Relaxed structures: CsMgInAs2

Films of CsMgInAs2 with (010) faces were cut to different thicknesses. Each has the bulk's composition, and bare surfaces. Indices refer to the conventional cell of the ordered crystal (C2/m). The in-plane lattice was held at the bulk's, and all atoms relaxed.

CsMgInAs2 (C2/m), relaxed in PBEsol (our DFT code):
{"group": "C2/m", "cell": {"a": 14.051, "b": 4.419, "c": 10.332, "beta": 98.3}, "sites": [["As", "4i", 0.1234, 0, 0.8021], ["As", "4i", 0.1289, 0.5, 0.4379], ["Cs", "4i", 0.1508, 0, 0.1588], ["In", "4i", 0.0526, 0.5, 0.6773], ["Mg", "4i", 0.1812, 0, 0.5671]]}

CsMgInAs2 (C2/m), relaxed in AM05 (SIESTA):
{"group": "C2/m", "cell": {"a": 14.219, "b": 4.459, "c": 10.437, "beta": 98.23}, "sites": [["As", "4i", 0.123, 0, 0.8009], ["As", "4i", 0.1287, 0.5, 0.4376], ["Cs", "4i", 0.1508, 0, 0.1603], ["In", "4i", 0.0528, 0.5, 0.6757], ["Mg", "4i", 0.181, 0, 0.5662]]}

The (010) surface of CsMgInAs2 (C2/m), 4.4 Å film, relaxed in r2SCAN (our DFT code):
20
Lattice="10.4856 0.0072 0 -2.0485 14.01 0 0 0 15.2098" pbc="T T F"
As 4.62 1.895 6.182
Cs 8.236 4.962 6.203
Cs 0.201 9.056 6.203
As 3.817 12.122 6.182
As 1.249 5.297 6.694
As 7.188 8.72 6.694
Mg 3.533 4.176 6.813
Mg 4.904 9.841 6.813
In 6.851 0.394 6.88
In 1.586 13.623 6.88
In 2.61 6.618 8.33
In 5.827 7.399 8.33
Mg 5.928 2.836 8.397
Mg 2.509 11.181 8.397
As 8.212 1.715 8.515
As 0.225 12.302 8.515
Cs 1.226 2.051 9.007
As 4.841 5.117 9.028
As 3.596 8.9 9.028
Cs 7.212 11.967 9.007

The (010) surface of CsMgInAs2 (C2/m), 4.4 Å film, relaxed in PBEsol (our DFT code):
20
Lattice="10.332 -0.0003 0 -2.0285 13.904 0 0 0 15.2098" pbc="T T F"
As 4.567 1.888 6.11
As 3.737 12.015 6.11
Cs 8.097 4.928 6.302
Cs 0.206 8.976 6.302
As 1.201 5.282 6.701
As 7.102 8.622 6.701
In 6.761 0.38 6.842
Mg 3.493 4.171 6.821
Mg 4.81 9.732 6.821
In 1.542 13.524 6.842
Mg 5.824 2.781 8.389
In 2.556 6.572 8.368
In 5.747 7.332 8.368
Mg 2.479 11.123 8.389
As 8.117 1.67 8.509
As 0.187 12.234 8.509
Cs 1.221 2.024 8.908
Cs 7.083 11.88 8.908
As 4.751 5.063 9.1
As 3.552 8.84 9.1

The (010) surface of CsMgInAs2 (C2/m), 4.4 Å film, relaxed in AM05 (SIESTA):
20
Lattice="10.4389 0.0057 0 -2.0414 14.0702 0 0 0 15.2098" pbc="T T F"
As 4.628 1.915 6.061
As 3.769 12.161 6.061
Cs 8.203 4.946 6.292
Cs 0.194 9.13 6.292
As 1.245 5.374 6.662
As 7.153 8.701 6.662
In 6.826 0.379 6.83
Mg 3.552 4.234 6.822
Mg 4.845 9.842 6.822
In 1.572 13.697 6.83
Mg 5.866 2.807 8.387
In 2.592 6.662 8.379
In 5.805 7.414 8.379
Mg 2.531 11.269 8.387
As 8.174 1.666 8.548
As 0.224 12.41 8.548
Cs 1.215 2.095 8.918
Cs 7.183 11.981 8.918
As 4.79 5.126 9.149
As 3.607 8.95 9.149

The (010) surface of CsMgInAs2 (C2/m), 6.6 Å film, relaxed in r2SCAN (our DFT code):
30
Lattice="10.4856 0.0072 0 -2.0485 14.01 0 0 0 17.4195" pbc="T T F"
As 4.611 1.928 6.246
Cs 8.133 5.037 6.189
Cs 0.304 8.98 6.189
As 3.826 12.089 6.246
As 1.397 5.416 6.393
As 7.04 8.601 6.393
Mg 3.702 4.446 6.677
Mg 4.735 9.571 6.677
In 6.798 0.456 6.761
In 1.639 13.561 6.761
As 8.11 1.622 8.71
Cs 1.185 2.239 8.71
Mg 5.59 2.66 8.71
As 5.192 5.213 8.71
In 2.188 6.273 8.71
In 6.249 7.744 8.71
As 3.245 8.804 8.71
Mg 2.847 11.357 8.71
Cs 7.252 11.778 8.71
As 0.327 12.395 8.71
In 6.798 0.456 10.658
Mg 3.702 4.446 10.742
Mg 4.735 9.571 10.742
In 1.639 13.561 10.658
As 1.397 5.416 11.027
As 7.04 8.601 11.027
As 4.611 1.928 11.174
Cs 8.133 5.037 11.231
Cs 0.304 8.98 11.231
As 3.826 12.089 11.174

The (010) surface of CsMgInAs2 (C2/m), 6.6 Å film, relaxed in PBEsol (our DFT code):
30
Lattice="10.332 -0.0003 0 -2.0285 13.904 0 0 0 17.4195" pbc="T T F"
As 4.528 1.906 6.225
As 3.775 11.997 6.225
Cs 7.97 5.005 6.259
Cs 0.333 8.898 6.259
As 1.301 5.378 6.402
As 7.003 8.526 6.402
Mg 3.612 4.406 6.653
Mg 4.692 9.498 6.653
In 6.721 0.461 6.768
In 1.583 13.442 6.768
As 8.019 1.638 8.71
Cs 1.191 2.223 8.71
Mg 5.466 2.616 8.71
As 5.074 5.192 8.71
In 2.159 6.195 8.71
In 6.144 7.708 8.71
As 3.23 8.711 8.71
Mg 2.837 11.287 8.71
Cs 7.112 11.681 8.71
As 0.284 12.266 8.71
In 6.721 0.461 10.651
In 1.583 13.442 10.651
Mg 3.612 4.406 10.766
Mg 4.692 9.498 10.766
As 1.301 5.378 11.018
As 7.003 8.526 11.018
As 4.528 1.906 11.195
Cs 7.97 5.005 11.161
Cs 0.333 8.898 11.161
As 3.775 11.997 11.195

The (010) surface of CsMgInAs2 (C2/m), 6.6 Å film, relaxed in AM05 (SIESTA):
30
Lattice="10.4389 0.0057 0 -2.0414 14.0702 0 0 0 17.4195" pbc="T T F"
As 4.588 1.936 6.188
Cs 8.034 5.06 6.213
Cs 0.363 9.015 6.213
As 3.81 12.14 6.188
As 1.326 5.447 6.366
As 7.072 8.629 6.366
In 6.785 0.461 6.742
Mg 3.665 4.475 6.661
Mg 4.733 9.601 6.661
In 1.613 13.615 6.742
As 8.094 1.64 8.71
Cs 1.199 2.275 8.71
Mg 5.519 2.629 8.71
As 5.168 5.254 8.71
In 2.147 6.268 8.71
In 6.25 7.808 8.71
As 3.229 8.822 8.71
Mg 2.879 11.447 8.71
Cs 7.199 11.801 8.71
As 0.303 12.436 8.71
In 6.785 0.461 10.678
In 1.613 13.615 10.678
Mg 3.665 4.475 10.759
Mg 4.733 9.601 10.759
As 1.326 5.447 11.054
As 7.072 8.629 11.054
As 4.588 1.936 11.232
Cs 8.034 5.06 11.206
Cs 0.363 9.015 11.206
As 3.81 12.14 11.232

The (010) surface of CsMgInAs2 (C2/m), 8.8 Å film, relaxed in r2SCAN (our DFT code):
40
Lattice="10.4856 0.0072 0 -2.0485 14.01 0 0 0 19.6293" pbc="T T F"
As 4.569 1.9 6.184
Cs 8.026 5.049 6.204
Cs 0.411 8.968 6.204
As 3.868 12.117 6.184
Mg 3.533 4.305 6.673
As 1.214 5.281 6.679
As 7.223 8.736 6.679
Mg 4.905 9.712 6.673
In 6.784 0.469 6.771
In 1.653 13.548 6.771
As 8.079 1.696 8.604
As 0.358 12.322 8.604
Mg 5.538 2.597 8.686
As 5.075 5.196 8.671
In 2.418 6.306 8.719
In 6.02 7.711 8.719
As 3.363 8.821 8.671
Mg 2.899 11.42 8.686
Cs 1.177 2.069 8.79
Cs 7.26 11.948 8.79
Cs 8.284 4.943 10.839
Cs 0.153 9.074 10.839
In 7.044 0.706 10.91
Mg 3.924 4.415 10.943
Mg 4.513 9.602 10.943
In 1.393 13.311 10.91
As 4.387 1.816 10.959
As 1.383 5.317 11.025
As 7.054 8.701 11.025
As 4.05 12.201 10.959
In 2.677 6.543 12.859
In 5.76 7.474 12.859
As 8.248 1.731 12.951
Mg 5.929 2.707 12.956
Mg 2.508 11.31 12.956
As 0.19 12.286 12.951
Cs 1.436 1.963 13.425
As 4.892 5.112 13.445
As 3.545 8.905 13.445
Cs 7.002 12.054 13.425

The (010) surface of CsMgInAs2 (C2/m), 8.8 Å film, relaxed in PBEsol (our DFT code):
40
Lattice="10.332 -0.0003 0 -2.0285 13.904 0 0 0 19.6293" pbc="T T F"
As 4.506 1.888 6.162
As 3.797 12.015 6.162
Cs 7.876 5.029 6.28
Cs 0.427 8.875 6.28
Mg 3.465 4.289 6.673
As 1.132 5.235 6.712
As 7.172 8.669 6.712
Mg 4.839 9.615 6.673
In 6.707 0.459 6.773
In 1.597 13.445 6.773
As 8.016 1.69 8.595
As 0.288 12.214 8.595
Mg 5.459 2.564 8.676
As 5.006 5.166 8.678
As 3.297 8.737 8.678
Mg 2.844 11.34 8.676
Cs 1.206 2.06 8.774
In 2.355 6.234 8.752
In 5.949 7.669 8.752
Cs 7.097 11.844 8.774
In 6.963 0.717 10.877
Cs 8.111 4.892 10.855
Cs 0.192 9.012 10.855
In 1.341 13.186 10.877
As 4.311 1.785 10.951
Mg 3.859 4.388 10.953
As 1.302 5.262 11.035
As 7.001 8.642 11.035
Mg 4.445 9.516 10.953
As 3.992 12.118 10.951
As 8.186 1.717 12.917
In 2.611 6.493 12.857
In 5.693 7.411 12.857
As 0.117 12.187 12.917
Mg 5.853 2.663 12.956
Mg 2.451 11.241 12.956
Cs 1.442 1.923 13.349
Cs 6.862 11.981 13.349
As 4.812 5.063 13.467
As 3.492 8.84 13.467

The (010) surface of CsMgInAs2 (C2/m), 8.8 Å film, relaxed in AM05 (SIESTA):
40
Lattice="10.4389 0.0057 0 -2.0414 14.0702 0 0 0 19.6293" pbc="T T F"
As 4.566 1.916 6.106
As 3.831 12.16 6.106
Cs 7.947 5.105 6.239
Cs 0.451 8.971 6.239
In 6.765 0.463 6.736
Mg 3.533 4.362 6.656
As 1.175 5.314 6.665
As 7.223 8.762 6.665
Mg 4.864 9.714 6.656
In 1.632 13.613 6.736
As 8.094 1.706 8.574
As 0.304 12.37 8.574
Cs 1.231 2.108 8.716
Mg 5.513 2.593 8.654
As 5.073 5.236 8.689
As 3.325 8.84 8.689
Mg 2.884 11.483 8.654
Cs 7.167 11.968 8.716
In 2.384 6.302 8.751
In 6.013 7.774 8.751
In 7.034 0.739 10.878
As 4.345 1.805 10.94
Cs 8.187 4.933 10.913
Cs 0.21 9.143 10.913
As 4.052 12.271 10.94
In 1.364 13.337 10.878
Mg 3.905 4.448 10.975
Mg 4.492 9.628 10.975
As 1.325 5.335 11.055
As 7.073 8.741 11.055
In 2.653 6.578 12.894
In 5.745 7.498 12.894
As 8.243 1.727 12.964
Mg 5.885 2.679 12.974
Mg 2.513 11.397 12.974
As 0.154 12.349 12.964
Cs 1.471 1.936 13.39
Cs 6.926 12.14 13.39
As 4.852 5.125 13.524
As 3.545 8.951 13.524
